Relaxed structures: CaCu2SiS4

One point defect at a time was put into CaCu2SiS4: Si vacancy; Ca vacancy; Ar interstitial. The perfect cell has 32 atoms. Its lattice was held, and the atoms relaxed.

A neutral Si vacancy in CaCu2SiS4 (I-42m), 32-atom cell, spin-polarized, relaxed in r2SCAN (VASP):
{"group": "I-4m2", "cell": {"a": 8.336, "c": 18.001}, "sites": [["Ca", "4e", 0, 0, 0.2964], ["Ca", "4f", 0, 0.5, 0.5038], ["Cu", "16j", 0.2303, 0.2562, 0.1229], ["S", "8i", 0, 0.2028, 0.9295], ["S", "8i", 0, 0.2189, 0.4227], ["S", "8i", 0, 0.2756, 0.1917], ["S", "8i", 0, 0.3087, 0.673], ["Si", "2a", 0, 0, 0], ["Si", "2c", 0, 0.5, 0.25], ["Si", "2d", 0, 0.5, 0.75]]}

A neutral Si vacancy in CaCu2SiS4 (I-42m), 32-atom cell, spin-polarized, relaxed in PBEsol (VASP) (doubtful):
{"group": "I-4m2", "cell": {"a": 8.237, "c": 18.066}, "sites": [["Ca", "4e", 0, 0, 0.2868], ["Ca", "4f", 0, 0.5, 0.0145], ["Cu", "16j", 0.2405, 0.2548, 0.1225], ["S", "8i", 0, 0.2002, 0.4223], ["S", "8i", 0, 0.2113, 0.9319], ["S", "8i", 0, 0.2783, 0.187], ["S", "8i", 0, 0.3056, 0.6736], ["Si", "2a", 0, 0, 0], ["Si", "2c", 0, 0.5, 0.25], ["Si", "2d", 0, 0.5, 0.75]]}

A neutral Ca vacancy in CaCu2SiS4 (I-42m), 32-atom cell, spin-polarized, relaxed in r2SCAN (VASP):
{"group": "I-4m2", "cell": {"a": 8.336, "c": 18.001}, "sites": [["Ca", "2b", 0, 0, 0.5], ["Ca", "2c", 0, 0.5, 0.25], ["Ca", "2d", 0, 0.5, 0.75], ["Cu", "16j", 0.243, 0.2465, 0.8792], ["S", "8i", 0, 0.2055, 0.1833], ["S", "8i", 0, 0.2063, 0.6765], ["S", "8i", 0, 0.2844, 0.9351], ["S", "8i", 0, 0.2962, 0.4298], ["Si", "4e", 0, 0, 0.2525], ["Si", "4f", 0, 0.5, 0.5033]]}

A neutral Ca vacancy in CaCu2SiS4 (I-42m), 32-atom cell, spin-polarized, relaxed in PBEsol (VASP) (doubtful):
{"group": "I-4m2", "cell": {"a": 8.237, "c": 18.066}, "sites": [["Ca", "2b", 0, 0, 0.5], ["Ca", "2c", 0, 0.5, 0.25], ["Ca", "2d", 0, 0.5, 0.75], ["Cu", "16j", 0.243, 0.2467, 0.8788], ["S", "8i", 0, 0.2072, 0.1823], ["S", "8i", 0, 0.2082, 0.6758], ["S", "8i", 0, 0.2807, 0.9355], ["S", "8i", 0, 0.2948, 0.4292], ["Si", "4e", 0, 0, 0.2525], ["Si", "4f", 0, 0.5, 0.5034]]}

A neutral Ar interstitial in CaCu2SiS4 (I-42m), 32-atom cell, relaxed in r2SCAN (VASP):
33
Lattice="-5.8946 -5.8946 0 -5.8946 5.8946 0 -5.8946 0 -9.0005" pbc="T T T"
Si -14.716 2.887 -8.987
Si -8.909 2.963 -8.915
Ca -11.718 -0.055 -8.831
S -7.28 -1.682 -8.166
S -13.633 -1.684 -7.695
Cu -7.889 0.539 -7.717
S -10.01 -4.037 -7.555
S -9.968 1.701 -7.607
Cu -12.008 -3.069 -6.735
Cu -14.726 0.067 -6.659
Cu -11.669 2.968 -6.697
S -10.926 -1.019 -6.103
Ca -8.313 -1.648 -5.688
S -13.099 1.445 -5.665
S -10.535 4.701 -5.555
S -7.074 1.088 -5.512
Si -11.912 0.07 -4.598
Ca -8.874 2.873 -4.383
Ar -9.779 -3.264 -4.297
Si -5.88 -0.168 -4.148
S -7.151 4.684 -3.286
S -7.23 -1.529 -3.247
S -10.607 1.079 -3.213
S -5.002 0.785 -2.51
Cu -8.823 -0.204 -2.257
Cu -6.119 2.912 -2.164
Cu -5.963 -3.084 -2.115
Cu -2.87 -0.023 -2.147
S -10.084 -1.939 -1.326
S -4.181 -1.874 -1.206
S -7.737 1.528 -1.166
S -7.618 -4.286 -0.961
Ca -11.27 0.224 -0.397

A neutral Ar interstitial in CaCu2SiS4 (I-42m), 32-atom cell, relaxed in PBEsol (VASP):
33
Lattice="-5.8244 -5.8244 0 -5.8244 5.8244 0 -5.8244 0 -9.0329" pbc="T T T"
Si -14.517 2.87 -9.003
Ca -11.57 -0.052 -8.87
Si -8.815 2.922 -8.949
S -7.134 -1.646 -8.189
S -13.469 -1.641 -7.728
Cu -7.726 0.577 -7.75
S -9.845 1.649 -7.611
S -9.878 -3.949 -7.529
Cu -11.899 -3.049 -6.789
Cu -14.543 0.077 -6.677
Cu -11.538 2.921 -6.73
S -10.827 -1.004 -6.152
Ca -8.228 -1.623 -5.735
S -12.975 1.46 -5.665
S -10.398 4.643 -5.61
S -7.005 1.073 -5.546
Si -11.785 0.068 -4.606
Ca -8.787 2.825 -4.427
Ar -9.716 -3.195 -4.317
Si -5.805 -0.178 -4.169
S -7.159 -1.554 -3.28
S -7.098 4.605 -3.295
S -10.473 1.061 -3.201
S -4.946 0.781 -2.511
Cu -8.714 -0.225 -2.279
Cu -6.081 2.867 -2.173
Cu -5.877 -3.051 -2.115
Cu -2.834 -0.03 -2.13
S -9.99 -1.93 -1.354
S -4.13 -1.831 -1.211
S -7.644 1.479 -1.164
S -7.502 -4.262 -0.951
Ca -11.051 0.258 -0.363
